Triclinic Ir2AlInO8 from first principles

Ir2AlInO8 was derived from IrInO4 (P21/c) by replacing 50% of the In by Al in an ordered pattern.

How was it computed?
We optimised the atoms and lattice with plane-wave r2SCAN in VASP, keeping the symmetry. For comparison we relaxed it with PBEsol (VASP) and the machine-learned potential MACE-MPA-0.

Computing times, on virtual CPUs of a shared Intel Xeon server
Method | k-points | One run
r2SCAN (VASP) | 6×7×6 | not given
r2SCAN (GPAW) | 6×7×6 | 11 min on 8 CPUs
PBEsol (VASP) | 6×7×6 | not given
revTPSS (VASP) | 6×7×6 | not given
mBEEF (VASP) | 6×7×6 | not given
MACE-MPA-0 | n/a | under 1 s on 1 CPU
One run is the wall time to compute the 12-atom cell from scratch, at fixed geometry with those k-points, plus any analysis of its bands, orbitals and charges, which differs between methods.

The density of states is a broadened average over interpolated bands, and can be 20% or more from the value at the Fermi level itself.

Where are the atoms?
The crystal is triclinic (P-1). Its primitive cell in POSCAR format:
Ir2AlInO8
1.0
5.5229 -0.0178 -0.1396
-0.0147 4.5984 -0.0016
-1.8178 0.0036 5.1672
O Al In Ir
8 1 1 2
Direct
0.1457 0.1551 0.3361
0.8543 0.8449 0.6639
0.8364 0.7066 0.1277
0.1636 0.2934 0.8723
0.3727 0.6969 0.6615
0.6273 0.3031 0.3385
0.6559 0.2039 0.85
0.3441 0.7961 0.15
0 0 0
0 0.5 0.5
0.5 0 0.5
0.5 0.5 0

What does the calculation predict?
Method | Formation energy (eV/atom) | Volume per atom (Å³) | Bulk modulus (GPa) | Density of states within 0.4 eV of E_F (states/eV per atom)
r2SCAN | −1.522 | 10.84 | n/a | 0.44
PBEsol | −1.434 | 10.80 | n/a | 0.49
MACE-MPA-0 | −1.477 | 11.18 | 187 | n/a

It has no band gap in r2SCAN, and the states at the Fermi level are mainly Ir d and O p. The hybrid HSE06 in the program VASP has no result, as it failed a test of convergence.

What is known of its stability?
At 0 K, MACE-MPA-0 finds no imaginary vibration in a supercell of 24 atoms. Its r2SCAN energy of mixing from IrInO4 and IrAlO4 in the P21/c structure is +26 meV/atom.